Relaxed structures: Mo2S2SeTe

One point defect at a time was put into Mo2S2SeTe: Mo vacancy (site 4 of 4); Te vacancy (site 1 of 2); Se interstitial. The perfect cell has 36 atoms. Its lattice was held, and the atoms relaxed.

A neutral Mo vacancy (site 4 of 4) in Mo2S2SeTe (P3m1), 36-atom cell, relaxed in rVV10:
{"group": "P31m", "cell": {"a": 5.783, "c": 26.159}, "sites": [["Mo", "1a", 0, 0, 0.6099], ["Mo", "2b", "1/3", "2/3", 0.125], ["Mo", "2b", "1/3", "2/3", 0.6099], ["Mo", "3c", 0, 0.3334, 0.3763], ["Mo", "3c", 0, 0.3342, 0.8793], ["S", "1a", 0, 0, 0.3171], ["S", "1a", 0, 0, 0.435], ["S", "2b", "1/3", "2/3", 0.3175], ["S", "2b", "1/3", "2/3", 0.4351], ["S", "3c", 0, 0.3333, 0.5517], ["S", "3c", 0, 0.3384, 0.0732], ["Se", "3c", 0, 0.3333, 0.6752], ["Se", "3c", 0, 0.3628, 0.1953], ["Te", "1a", 0, 0, 0.8055], ["Te", "1a", 0, 0, 0.9532], ["Te", "2b", "1/3", "2/3", 0.8053], ["Te", "2b", "1/3", "2/3", 0.9537]]}
